Relaxed structures: MnAl

In MnAl, one Al atom in 16 was replaced by Sb, Pt or Au. All runs used one cell of 32 atoms, in which the atoms and the lattice relaxed.

Sb substituting for Al in MnAl (P4/mmm), 1 in 16, spin-polarized, relaxed in PBEsol:
{"group": "I4/mmm", "cell": {"a": 7.716, "c": 13.928}, "sites": [["Al", "2a", 0, 0, 0], ["Al", "4c", 0, 0.5, 0], ["Al", "4d", 0, 0.5, 0.25], ["Al", "4e", 0, 0, 0.2488], ["Al", "8f", 0.25, 0.25, 0.25], ["Al", "8h", 0.2432, 0.2432, 0], ["Mn", "16n", 0, 0.2505, 0.1259], ["Mn", "16n", 0, 0.2532, 0.3735], ["Sb", "2b", 0, 0, 0.5]]}

Pt substituting for Al in MnAl (P4/mmm), 1 in 16, spin-polarized, relaxed in PBEsol:
{"group": "I4/mmm", "cell": {"a": 7.656, "c": 14.045}, "sites": [["Al", "2a", 0, 0, 0], ["Al", "4c", 0, 0.5, 0], ["Al", "4d", 0, 0.5, 0.25], ["Al", "4e", 0, 0, 0.246], ["Al", "8f", 0.25, 0.25, 0.25], ["Al", "8h", 0.2444, 0.2444, 0.5], ["Mn", "16n", 0, 0.2501, 0.3709], ["Mn", "16n", 0, 0.2523, 0.1237], ["Pt", "2b", 0, 0, 0.5]]}

Au substituting for Al in MnAl (P4/mmm), 1 in 16, spin-polarized, relaxed in PBEsol:
{"group": "I4/mmm", "cell": {"a": 7.689, "c": 13.97}, "sites": [["Al", "2a", 0, 0, 0], ["Al", "4c", 0, 0.5, 0], ["Al", "4d", 0, 0.5, 0.25], ["Al", "4e", 0, 0, 0.2478], ["Al", "8f", 0.25, 0.25, 0.25], ["Al", "8h", 0.2474, 0.2474, 0.5], ["Au", "2b", 0, 0, 0.5], ["Mn", "16n", 0, 0.2513, 0.1247], ["Mn", "16n", 0, 0.2527, 0.3708]]}
